Relaxed structures: V3Ni5

One point defect at a time was put into V3Ni5: Ni vacancy (site 1 of 3); V-on-Ni antisite (site 3 of 3). The perfect cell has 32 atoms. Its lattice was held, and the atoms relaxed.

A neutral Ni vacancy (site 1 of 3) in V3Ni5 (Pbam), 32-atom cell, relaxed in r2SCAN:
{"group": "C2/m", "cell": {"a": 10.223, "b": 6.904, "c": 10.214, "beta": 90.0}, "sites": [["Ni", "2d", 0, 0.5, 0.5], ["Ni", "4i", 0.0006, 0, 0.2518], ["Ni", "4i", 0.0023, 0.5, 0.2517], ["Ni", "4i", 0.2478, 0, 0.2488], ["Ni", "4i", 0.2491, 0, 0.7493], ["Ni", "4i", 0.2498, 0, 0.0008], ["Ni", "8j", 0.1263, 0.2505, 0.1273], ["Ni", "8j", 0.1268, 0.2553, 0.6274], ["V", "2a", 0, 0, 0], ["V", "2b", 0, 0.5, 0], ["V", "4i", 0.2462, 0, 0.5046], ["V", "8j", 0.1157, 0.2408, 0.3778], ["V", "8j", 0.1283, 0.2507, 0.8729]]}

A neutral Ni vacancy (site 1 of 3) in V3Ni5 (Pbam), 32-atom cell, relaxed in PBEsol:
{"group": "C2/m", "cell": {"a": 10.165, "b": 6.901, "c": 10.162, "beta": 90.0}, "sites": [["Ni", "2d", 0, 0.5, 0.5], ["Ni", "4i", 0.0003, 0, 0.252], ["Ni", "4i", 0.0022, 0.5, 0.2517], ["Ni", "4i", 0.2482, 0, 0.2489], ["Ni", "4i", 0.2495, 0, 0.7491], ["Ni", "4i", 0.2499, 0, 0.0007], ["Ni", "8j", 0.1262, 0.2504, 0.1273], ["Ni", "8j", 0.1265, 0.2546, 0.6275], ["V", "2a", 0, 0, 0], ["V", "2b", 0, 0.5, 0], ["V", "4i", 0.2467, 0, 0.5047], ["V", "8j", 0.1167, 0.2409, 0.3785], ["V", "8j", 0.1276, 0.2506, 0.8737]]}

A neutral V-on-Ni antisite (site 3 of 3) in V3Ni5 (Pbam), 32-atom cell, relaxed in r2SCAN:
32
Lattice="-5.1113 0 -3.4521 5.1113 0 -3.4521 0 -10.2139 0" pbc="T T T"
V -1.268 -8.911 -5.178
Ni 1.316 -8.921 -5.178
Ni -1.226 -6.392 -5.178
V 1.269 -6.399 -5.178
V -1.366 -3.772 -5.178
V 1.177 -3.773 -5.178
Ni -1.276 -1.279 -5.178
V 1.289 -1.175 -5.178
Ni -2.547 -10.21 -3.48
Ni -5.059 -7.659 -3.455
Ni -2.501 -7.692 -3.462
V 2.6 -5.163 -3.455
Ni 5.054 -2.56 -3.463
Ni 2.5 -2.504 -3.462
Ni 2.565 -10.21 -3.424
Ni 0.052 -7.659 -3.45
Ni 2.611 -7.692 -3.443
V -2.512 -5.163 -3.449
Ni -0.002 -5.124 -3.432
Ni -0.057 -2.56 -3.441
Ni -2.611 -2.504 -3.442
V -0.002 0 -3.425
V -1.29 -8.934 -1.726
Ni 1.314 -8.917 -1.726
Ni -1.239 -6.443 -1.726
V 1.258 -6.414 -1.726
Ni 1.277 -3.852 -1.726
V -1.273 -3.817 -1.726
Ni -1.339 -1.284 -1.726
V 1.292 -1.312 -1.726
Ni -0.002 -5.124 -0.02
V -0.002 0 -0.027

A neutral V-on-Ni antisite (site 3 of 3) in V3Ni5 (Pbam), 32-atom cell, relaxed in PBEsol:
32
Lattice="-5.0826 0 -3.4506 5.0826 0 -3.4506 0 -10.1624 0" pbc="T T T"
V -1.257 -8.873 -5.176
Ni 1.307 -8.875 -5.176
Ni -1.223 -6.361 -5.176
V 1.264 -6.361 -5.176
V -1.352 -3.761 -5.176
V 1.174 -3.753 -5.176
Ni -1.27 -1.273 -5.176
V 1.278 -1.173 -5.176
Ni -2.531 -10.157 -3.476
Ni -2.49 -7.651 -3.458
Ni -5.034 -7.62 -3.453
V -2.502 -5.131 -3.45
V 2.581 -5.131 -3.451
Ni 2.49 -2.493 -3.459
Ni 5.029 -2.549 -3.461
Ni 2.552 -10.157 -3.425
Ni 2.593 -7.651 -3.443
Ni 0.048 -7.62 -3.448
Ni -0.002 -5.1 -3.432
Ni -2.593 -2.493 -3.442
Ni -0.054 -2.549 -3.44
V -0.001 -0.003 -3.427
V -1.275 -8.894 -1.725
Ni 1.305 -8.872 -1.725
Ni -1.237 -6.405 -1.725
V 1.257 -6.375 -1.725
V -1.273 -3.803 -1.725
Ni 1.266 -3.83 -1.725
Ni -1.327 -1.278 -1.725
V 1.28 -1.298 -1.725
Ni -0.002 -5.1 -0.019
V -0.001 -0.003 -0.024
